Relaxed structures from a DFT study of SiGe (F-43m) with Sb on 6.25% of the Ge sites (1.5×10²¹ cm⁻³); ordered alloy, periodic array of neutral dopants, at the undoped r2SCAN lattice

They can include metastable forms, forms that only their symmetry keeps from distorting, and reference structures, such as a clean host or a free molecule. Many lattices were held, and may come from another functional.

A doped cell (Ge15Si16Sb), relaxed in r2SCAN on the undoped crystal's lattice:
{"group": "I-43m", "cell": {"a": 11.094}, "sites": [["Ge", "6b", 0, 0, 0.5], ["Ge", "24g", 0.0013, 0.2523, 0.7477], ["Sb", "2a", 0, 0, 0], ["Si", "8c", 0.1337, 0.1337, 0.1337], ["Si", "24g", 0.1241, 0.1241, 0.6247]]}
